Computed properties of SnPbGe2 (Cm)

This crystal was built from SnSiGe2 (Cm; itself made from SiGe by substitution) by replacing Si by Pb.

How was it computed?
The geometry is from r2SCAN (VASP, 500 eV cutoff) under symmetry constraints. Values from PBEsol (GPAW) and the machine-learned potential PET-OMat-S follow a separate relaxation.

Computing times, on virtual CPUs of a shared Intel Xeon server
Method | k-points | One run
r2SCAN (VASP) | 8×8×3 | not given
r2SCAN (GPAW) | 8×8×3 | 12 min on 8 CPUs
PBEsol (GPAW) | 8×8×3 | 4.4 min on 8 CPUs
r2SCAN+D3(BJ) (GPAW) | 8×8×3 | 14 min on 8 CPUs
PET-OMat-S | n/a | under 1 s on 1 CPU
One run is the wall time to compute the 12-atom cell from scratch, at fixed geometry with those k-points, plus any analysis of its bands, orbitals and charges, which differs between methods.

The density of states is a broadened average over interpolated bands, and can be 20% or more from the value at the Fermi level itself.

Where are the atoms?
{"space_group": "Cm (No. 8)", "abc_angstrom": [16.323, 4.393, 10.506], "angles": [90, 105.73, 90], "sites": [["Pb", "2a", 0.1523, 0, 0.1824], ["Pb", "2a", 0.4308, 0, 0.2374], ["Pb", "2a", 0.7645, 0, 0.9], ["Ge", "2a", 0.2775, 0, 0.0555], ["Ge", "2a", 0.5535, 0, 0.1049], ["Ge", "2a", 0.6089, 0, 0.7185], ["Ge", "2a", 0.8918, 0, 0.775], ["Ge", "2a", 0.9449, 0, 0.3948], ["Ge", "2a", 0.2231, 0, 0.451], ["Sn", "2a", 0.4863, 0, 0.8439], ["Sn", "2a", 0.8196, 0, 0.5158], ["Sn", "2a", 0.0968, 0, 0.5707]]}

What does the calculation predict?
Property | r2SCAN | PBEsol | PET-OMat-S
Formation energy (eV/atom) | 0.155 | 0.170 | 0.153
Volume per atom (Å³) | 30.21 | 29.81 | 31.69
Bulk modulus (GPa) | n/a | n/a | 40
Density of states within 0.4 eV of E_F (states/eV per atom) | 0.10 | 0.15 | n/a

It has no band gap in r2SCAN.

What is known of its stability?
At 0 K, PET-OMat-S finds no imaginary vibration in a supercell of 24 atoms. In r2SCAN it is unstable against its elements.